Relaxed structures: Zr2CuGe4

The amount of Si in Zr2CuGe4 was varied, by putting it in place of one Ge atom (site 3 of 4) in cells of 28 and 14 atoms. In each cell the atoms and the lattice relaxed.

Zr2CuGe4 (Cmcm), relaxed in r2SCAN+rVV10:
{"group": "Cmcm", "cell": {"a": 3.783, "b": 33.528, "c": 3.765}, "sites": [["Cu", "4c", 0, 0.2501, 0.25], ["Ge", "4c", 0, 0.1135, 0.25], ["Ge", "4c", 0, 0.2034, 0.75], ["Ge", "4c", 0, 0.3867, 0.25], ["Ge", "4c", 0, 0.4737, 0.75], ["Zr", "4c", 0, 0.0479, 0.75], ["Zr", "4c", 0, 0.3219, 0.75]]}

Zr2CuGe4 (Cmcm), relaxed in HSEsol:
{"group": "Cmcm", "cell": {"a": 3.758, "b": 33.176, "c": 3.746}, "sites": [["Cu", "4c", 0, 0.25, 0.25], ["Ge", "4c", 0, 0.1132, 0.25], ["Ge", "4c", 0, 0.2026, 0.75], ["Ge", "4c", 0, 0.387, 0.25], ["Ge", "4c", 0, 0.4733, 0.75], ["Zr", "4c", 0, 0.0474, 0.75], ["Zr", "4c", 0, 0.3223, 0.75]]}

Si substituting for Ge (site 3 of 4) in Zr2CuGe4 (Cmcm), 6.25% Si, relaxed in r2SCAN:
28
Lattice="-3.7855 -0.0004 3.7746 3.7855 0.0004 3.7746 1.8943 16.7939 0" pbc="T T T"
Zr 0.013 1.626 0.944
Ge -0.003 6.816 0.944
Cu 1.893 8.389 0.944
Ge 1.896 12.981 0.944
Ge -1.893 0.897 2.826
Ge 1.893 0.898 2.836
Ge -0.003 3.817 2.832
Zr -1.892 5.963 2.847
Zr 1.893 5.963 2.815
Cu 0.001 8.388 2.831
Ge 1.894 9.958 2.831
Ge 0 12.989 2.83
Ge 3.786 12.989 2.832
Zr 1.895 15.19 2.831
Zr -0.014 1.626 4.718
Si -1.89 3.808 4.718
Ge 1.894 3.81 4.718
Ge 0.003 6.816 4.718
Cu 1.893 8.386 4.718
Zr 0.001 10.813 4.718
Zr 3.786 10.813 4.718
Ge 1.898 12.981 4.718
Ge 0.002 15.925 4.718
Ge 3.787 15.922 4.718
Ge -0.003 3.817 6.605
Cu 0.001 8.388 6.605
Ge 1.894 9.958 6.606
Zr 1.895 15.19 6.606

Si substituting for Ge (site 3 of 4) in Zr2CuGe4 (Cmcm), 6.25% Si, relaxed in PBEsol:
28
Lattice="-3.7688 -0.0002 3.7617 3.7688 0.0002 3.7617 1.8855 16.4917 0" pbc="T T T"
Zr 0.013 1.569 0.94
Ge -0.004 6.662 0.94
Ge 1.887 12.755 0.94
Ge -1.885 0.913 2.816
Ge 1.884 0.913 2.827
Ge -0.002 3.74 2.822
Zr -1.884 5.859 2.837
Zr 1.885 5.859 2.806
Cu 0.001 8.237 2.821
Ge 1.885 9.809 2.821
Ge 0 12.763 2.82
Ge 3.769 12.763 2.822
Zr 1.886 14.944 2.821
Zr -0.013 1.569 4.702
Si -1.883 3.731 4.702
Ge 1.885 3.734 4.702
Ge 0.004 6.662 4.702
Cu -1.884 8.237 4.702
Cu 1.885 8.235 4.702
Zr 0.001 10.616 4.702
Zr 3.769 10.615 4.702
Ge 1.888 12.756 4.702
Ge 0.002 15.609 4.702
Ge 3.77 15.605 4.702
Ge -0.002 3.74 6.583
Cu 0.001 8.237 6.583
Ge 1.885 9.809 6.583
Zr 1.886 14.944 6.583

Si substituting for Ge (site 3 of 4) in Zr2CuGe4 (Cmcm), 6.25% Si, relaxed in r2SCAN+rVV10:
28
Lattice="-3.7752 -0.0003 3.7663 3.7752 0.0003 3.7663 1.889 16.715 0" pbc="T T T"
Zr 0.013 1.614 0.942
Ge -0.003 6.781 0.942
Cu 1.888 8.35 0.942
Ge 1.89 12.92 0.942
Ge -1.888 0.896 2.82
Ge 1.887 0.896 2.83
Ge -0.002 3.798 2.825
Zr -1.887 5.938 2.84
Zr 1.888 5.939 2.809
Cu 0.001 8.348 2.825
Ge 1.889 9.914 2.824
Ge 0 12.928 2.824
Ge 3.775 12.928 2.826
Zr 1.889 15.122 2.825
Zr -0.013 1.613 4.708
Si -1.885 3.79 4.708
Ge 1.888 3.792 4.708
Ge 0.003 6.781 4.708
Cu 1.888 8.347 4.708
Zr 0.001 10.76 4.708
Zr 3.776 10.759 4.708
Ge 1.892 12.92 4.708
Ge 0.002 15.847 4.708
Ge 3.777 15.844 4.708
Ge -0.002 3.798 6.59
Cu 0.001 8.348 6.591
Ge 1.889 9.914 6.591
Zr 1.889 15.122 6.591

Si substituting for Ge (site 3 of 4) in Zr2CuGe4 (Cmcm), 6.25% Si, relaxed in HSE06:
28
Lattice="-3.7831 -0.0003 3.7729 3.7831 0.0003 3.7729 1.893 16.7079 0" pbc="T T T"
Zr 0.013 1.599 0.943
Ge -0.003 6.74 0.943
Cu 1.892 8.345 0.943
Ge 1.894 12.929 0.943
Ge -1.892 0.909 2.825
Ge 1.891 0.909 2.835
Ge -0.003 3.783 2.831
Zr -1.891 5.916 2.846
Zr 1.892 5.916 2.813
Cu 0.001 8.344 2.83
Ge 1.893 9.947 2.829
Ge 0 12.938 2.828
Ge 3.783 12.939 2.831
Zr 1.894 15.131 2.83
Zr -0.014 1.599 4.716
Si -1.889 3.772 4.716
Ge 1.893 3.775 4.716
Ge 0.004 6.74 4.716
Cu 1.892 8.342 4.716
Zr 0.001 10.774 4.716
Zr 3.784 10.773 4.716
Ge 1.896 12.929 4.716
Ge 0.002 15.83 4.716
Ge 3.785 15.826 4.716
Ge -0.003 3.783 6.602
Cu 0.001 8.344 6.602
Ge 1.893 9.947 6.603
Zr 1.894 15.131 6.603

Si substituting for Ge (site 3 of 4) in Zr2CuGe4 (Cmcm), 12.5% Si, relaxed in r2SCAN:
14
Lattice="0 0 -3.7602 -3.7782 0 0 -1.8891 16.8207 0" pbc="T T T"
Zr -3.778 1.642 -2.82
Si -1.889 3.814 -2.82
Ge -3.778 6.821 -2.82
Cu -1.889 8.391 -2.82
Zr -3.778 10.831 -2.82
Ge -1.889 13.006 -2.82
Ge -3.778 15.962 -2.82
Ge -1.889 0.907 -0.94
Ge -3.778 3.819 -0.94
Zr -1.889 5.957 -0.94
Cu -3.778 8.396 -0.94
Ge -1.889 9.965 -0.94
Ge -3.778 13.016 -0.94
Zr -1.889 15.218 -0.94

Si substituting for Ge (site 3 of 4) in Zr2CuGe4 (Cmcm), 12.5% Si, relaxed in PBEsol:
14
Lattice="0 0 -3.7501 -3.7587 0 0 -1.8794 16.5146 0" pbc="T T T"
Zr -3.759 1.583 -2.813
Si -1.879 3.735 -2.813
Ge -3.759 6.664 -2.813
Cu -1.879 8.239 -2.813
Zr -3.759 10.633 -2.813
Ge -1.879 12.778 -2.813
Ge -3.759 15.641 -2.813
Ge -1.879 0.925 -0.938
Ge -3.759 3.741 -0.938
Zr -1.879 5.85 -0.938
Cu -3.759 8.241 -0.938
Ge -1.879 9.814 -0.938
Ge -3.759 12.788 -0.938
Zr -1.879 14.97 -0.938

Si substituting for Ge (site 3 of 4) in Zr2CuGe4 (Cmcm), 12.5% Si, relaxed in r2SCAN+rVV10:
14
Lattice="0 0 -3.7522 -3.7682 0 0 -1.8841 16.7438 0" pbc="T T T"
Zr -3.768 1.629 -2.814
Si -1.884 3.796 -2.814
Ge -3.768 6.787 -2.814
Cu -1.884 8.354 -2.814
Zr -3.768 10.78 -2.814
Ge -1.884 12.947 -2.814
Ge -3.768 15.885 -2.814
Ge -1.884 0.905 -0.938
Ge -3.768 3.802 -0.938
Zr -1.884 5.934 -0.938
Cu -3.768 8.358 -0.938
Ge -1.884 9.923 -0.938
Ge -3.768 12.956 -0.938
Zr -1.884 15.152 -0.938

Si substituting for Ge (site 3 of 4) in Zr2CuGe4 (Cmcm), 12.5% Si, relaxed in HSE06:
14
Lattice="0 0 -3.7608 -3.7744 0 0 -1.8872 16.7287 0" pbc="T T T"
Zr -3.774 1.613 -2.821
Si -1.887 3.777 -2.821
Ge -3.774 6.743 -2.821
Cu -1.887 8.345 -2.821
Zr -3.774 10.79 -2.821
Ge -1.887 12.95 -2.821
Ge -3.774 15.859 -2.821
Ge -1.887 0.919 -0.94
Ge -3.774 3.784 -0.94
Zr -1.887 5.907 -0.94
Cu -3.774 8.349 -0.94
Ge -1.887 9.949 -0.94
Ge -3.774 12.96 -0.94
Zr -1.887 15.155 -0.94

Si substituting for Ge (site 3 of 4) in Zr2CuGe4 (Cmcm), 12.5% Si, relaxed in HSEsol:
14
Lattice="0 0 -3.7331 -3.7448 0 0 -1.8724 16.5617 0" pbc="T T T"
Zr -3.745 1.592 -2.8
Si -1.872 3.744 -2.8
Ge -3.745 6.685 -2.8
Cu -1.872 8.263 -2.8
Zr -3.745 10.674 -2.8
Ge -1.872 12.816 -2.8
Ge -3.745 15.7 -2.8
Ge -1.872 0.91 -0.933
Ge -3.745 3.75 -0.933
Zr -1.872 5.859 -0.933
Cu -3.745 8.265 -0.933
Ge -1.872 9.841 -0.933
Ge -3.745 12.826 -0.933
Zr -1.872 15.005 -0.933
